Relaxed structures: CsKTeCl6

A uniaxial stress strained CsKTeCl6 along [110]. Positive strain is tensile. The atoms and the rest of the lattice relaxed, so that the only stress is the imposed one.

CsKTeCl6 (F-43m), unstable to distortion according to a learned potential, relaxed in PBE (GPAW):
{"group": "F-43m", "cell": {"a": 10.562}, "sites": [["Cl", "24f", 0, 0, 0.2426], ["Cs", "4d", 0.25, 0.25, 0.75], ["K", "4c", 0.25, 0.25, 0.25], ["Te", "4a", 0, 0, 0]]}

CsKTeCl6 (F-43m), -2% uniaxial strain along [110], relaxed in PBE (GPAW):
{"group": "Imm2", "cell": {"a": 7.319, "b": 7.495, "c": 10.641}, "sites": [["Cl", "2a", 0, 0, 0.2414], ["Cl", "2a", 0, 0, 0.7594], ["Cl", "8e", 0.2465, 0.2421, 0.0005], ["Cs", "2b", 0, 0.5, 0.2477], ["K", "2b", 0, 0.5, 0.7491], ["Te", "2a", 0, 0, 0.0004]]}

CsKTeCl6 (F-43m), -1% uniaxial strain along [110], relaxed in PBE (GPAW):
{"group": "Imm2", "cell": {"a": 7.394, "b": 7.482, "c": 10.601}, "sites": [["Cl", "2a", 0, 0, 0.242], ["Cl", "2a", 0, 0, 0.7585], ["Cl", "8e", 0.2446, 0.2423, 0.0003], ["Cs", "2b", 0, 0.5, 0.2488], ["K", "2b", 0, 0.5, 0.7493], ["Te", "2a", 0, 0, 0.0002]]}

CsKTeCl6 (F-43m), +1% uniaxial strain along [110], relaxed in PBE (GPAW):
{"group": "Imm2", "cell": {"a": 7.455, "b": 7.543, "c": 10.522}, "sites": [["Cl", "2a", 0, 0, 0.2431], ["Cl", "2a", 0, 0, 0.7563], ["Cl", "8e", 0.2429, 0.2405, 0.9996], ["Cs", "2b", 0, 0.5, 0.7512], ["K", "2b", 0, 0.5, 0.251], ["Te", "2a", 0, 0, 0.9997]]}

CsKTeCl6 (F-43m), +2% uniaxial strain along [110], relaxed in PBE (GPAW) (doubtful):
{"group": "Imm2", "cell": {"a": 7.445, "b": 7.618, "c": 10.488}, "sites": [["Cl", "2a", 0, 0, 0.2448], ["Cl", "2a", 0, 0, 0.7567], ["Cl", "8e", 0.2433, 0.2383, 0.0011], ["Cs", "2b", 0, 0.5, 0.2477], ["K", "2b", 0, 0.5, 0.7459], ["Te", "2a", 0, 0, 0.0007]]}

CsKTeCl6 (F-43m), +2% uniaxial strain along [110], other dimensions held, relaxed in PBE (GPAW):
{"group": "Imm2", "cell": {"a": 7.468, "b": 7.618, "c": 10.562}, "sites": [["Cl", "2a", 0, 0, 0.2456], ["Cl", "2a", 0, 0, 0.7606], ["Cl", "8e", 0.2442, 0.2367, 0.0049], ["Cs", "2b", 0, 0.5, 0.248], ["K", "2b", 0, 0.5, 0.7226], ["Te", "2a", 0, 0, 0.0034]]}
